Relaxed structures: CaLu2O4

In CaLu2O4, every Lu atom was replaced by V or La. Each began in the structure of CaLu2O4, and the atoms and the lattice relaxed within its symmetry.

CaLu2O4 (Fd-3m), relaxed in r2SCAN (VASP):
{"group": "Fd-3m", "origin": 2, "cell": {"a": 9.456}, "sites": [["Ca", "8a", 0.125, 0.125, 0.125], ["Lu", "16d", 0, 0, 0.5], ["O", "32e", 0.0138, 0.0138, 0.7362]]}

CaLu2O4 (Fd-3m), relaxed in PBEsol (VASP):
{"group": "Fd-3m", "origin": 2, "cell": {"a": 9.399}, "sites": [["Ca", "8a", 0.125, 0.125, 0.125], ["Lu", "16d", 0, 0, 0.5], ["O", "32e", 0.0135, 0.0135, 0.7365]]}

CaLu2O4 (Fd-3m), relaxed in SCAN (VASP):
{"group": "Fd-3m", "origin": 2, "cell": {"a": 9.422}, "sites": [["Ca", "8a", 0.125, 0.125, 0.125], ["Lu", "16d", 0, 0, 0.5], ["O", "32e", 0.0139, 0.0139, 0.7361]]}

CaLu2O4 (Fd-3m), relaxed in MS1 (VASP):
{"group": "Fd-3m", "origin": 2, "cell": {"a": 9.484}, "sites": [["Ca", "8a", 0.125, 0.125, 0.125], ["Lu", "16d", 0, 0, 0.5], ["O", "32e", 0.0141, 0.0141, 0.7359]]}

CaV2O4 (Fd-3m), spin-polarized, relaxed in r2SCAN (VASP):
{"group": "Fd-3m", "origin": 2, "cell": {"a": 8.756}, "sites": [["Ca", "8a", 0.125, 0.125, 0.125], ["O", "32e", 0.0181, 0.0181, 0.7319], ["V", "16d", 0, 0, 0.5]]}

CaV2O4 (Fd-3m), spin-polarized, relaxed in PBEsol (VASP):
{"group": "Fd-3m", "origin": 2, "cell": {"a": 8.692}, "sites": [["Ca", "8a", 0.125, 0.125, 0.125], ["O", "32e", 0.0181, 0.0181, 0.7319], ["V", "16d", 0, 0, 0.5]]}

CaV2O4 (Fd-3m), spin-polarized, relaxed in SCAN (VASP):
{"group": "Fd-3m", "origin": 2, "cell": {"a": 8.744}, "sites": [["Ca", "8a", 0.125, 0.125, 0.125], ["O", "32e", 0.0181, 0.0181, 0.7319], ["V", "16d", 0, 0, 0.5]]}

CaV2O4 (Fd-3m), spin-polarized, relaxed in MS1 (VASP):
{"group": "Fd-3m", "origin": 2, "cell": {"a": 8.809}, "sites": [["Ca", "8a", 0.125, 0.125, 0.125], ["O", "32e", 0.0184, 0.0184, 0.7316], ["V", "16d", 0, 0, 0.5]]}

CaLa2O4 (Fd-3m), relaxed in r2SCAN (VASP):
{"group": "Fd-3m", "origin": 2, "cell": {"a": 10.143}, "sites": [["Ca", "8a", 0.125, 0.125, 0.125], ["La", "16d", 0, 0, 0.5], ["O", "32e", 0.0101, 0.0101, 0.7399]]}

CaLa2O4 (Fd-3m), relaxed in SCAN (VASP):
{"group": "Fd-3m", "origin": 2, "cell": {"a": 10.118}, "sites": [["Ca", "8a", 0.125, 0.125, 0.125], ["La", "16d", 0, 0, 0.5], ["O", "32e", 0.0101, 0.0101, 0.7399]]}

CaLa2O4 (Fd-3m), relaxed in MS1 (VASP):
{"group": "Fd-3m", "origin": 2, "cell": {"a": 10.161}, "sites": [["Ca", "8a", 0.125, 0.125, 0.125], ["La", "16d", 0, 0, 0.5], ["O", "32e", 0.0106, 0.0106, 0.7394]]}

CaLa2O4 (Fd-3m), held on the lattice of CaLu2O4, relaxed in r2SCAN (VASP):
{"group": "Fd-3m", "origin": 2, "cell": {"a": 9.456}, "sites": [["Ca", "8a", 0.125, 0.125, 0.125], ["La", "16d", 0, 0, 0.5], ["O", "32e", 0.0056, 0.0056, 0.7444]]}

CaLa2O4 (Fd-3m), held on the lattice of CaLu2O4, relaxed in PBEsol (VASP):
{"group": "Fd-3m", "origin": 2, "cell": {"a": 9.399}, "sites": [["Ca", "8a", 0.125, 0.125, 0.125], ["La", "16d", 0, 0, 0.5], ["O", "32e", 0.0055, 0.0055, 0.7445]]}

CaLa2O4 (Fd-3m), held on the lattice of CaLu2O4, relaxed in SCAN (VASP):
{"group": "Fd-3m", "origin": 2, "cell": {"a": 9.422}, "sites": [["Ca", "8a", 0.125, 0.125, 0.125], ["La", "16d", 0, 0, 0.5], ["O", "32e", 0.0055, 0.0055, 0.7445]]}

CaLa2O4 (Fd-3m), held on the lattice of CaLu2O4, relaxed in MS1 (VASP):
{"group": "Fd-3m", "origin": 2, "cell": {"a": 9.483}, "sites": [["Ca", "8a", 0.125, 0.125, 0.125], ["La", "16d", 0, 0, 0.5], ["O", "32e", 0.0063, 0.0063, 0.7437]]}
